Computed properties of In2Al3BN6 (P3m1)

The starting structure is that of AlN (P6_3mc), with 1/6 of the Al replaced by B and 1/3 of the Al replaced by In in one ordered arrangement.

How was it computed?
Structure relaxed by PBE in the program ABINIT. Also run on that structure: r2SCAN (VASP) and optB88-vdW (VASP). Relaxed separately: the machine-learned potential MACE-MPA-0.

Computing times, on virtual CPUs of a shared server
Method | k-points | One run
PBE (ABINIT) | 9×9×2 | 2.6 min on 12 CPUs
optB88-vdW (VASP) | 9×9×2 | not given
r2SCAN (VASP) | 9×9×2 | not given
MACE-MPA-0 | n/a | under 1 s on 1 CPU
One run is the wall time to compute the 12-atom cell from scratch, at fixed geometry with those k-points, plus any analysis of its bands, orbitals and charges, which differs between methods.

A machine-learned potential finds that this structure, once disturbed, distorts and gains at least 133 meV per atom.

Where are the atoms?
The crystal is trigonal (P3m1). Its primitive cell in POSCAR format:
In2Al3BN6
1.0
3.1895 0 0
-1.5947 2.7622 0
0 0 15.803
B N Al In
1 6 3 2
Direct
0.3333 0.6667 0.677
0.6667 0.3333 0.2864
0.3333 0.6667 0.1274
0.6667 0.3333 0.6446
0.3333 0.6667 0.4438
0.6667 0.3333 0.9696
0.3333 0.6667 0.771
0.6667 0.3333 0.1675
0.3333 0.6667 0.3263
0.3333 0.6667 0.0083
0.6667 0.3333 0.5065
0.6667 0.3333 0.8317

Al has 4 N at 1.86 to 1.95 Å; In has 4 N at 2.08 to 2.18 Å; B has 4 N at 1.49 to 1.91 Å.

What is known of its stability?
At 0 K, MACE-MPA-0 finds it unstable against strain.

What does the calculation predict?
Band gap (eV): r2SCAN gives 0.48, optB88-vdW gives 0.24
Volume per atom (Å³): PBE gives 11.60, MACE-MPA-0 gives 11.57
Harmonic-mean electron mass (m_e): r2SCAN gives 0.251
Harmonic-mean hole mass (m_e): r2SCAN gives 0.65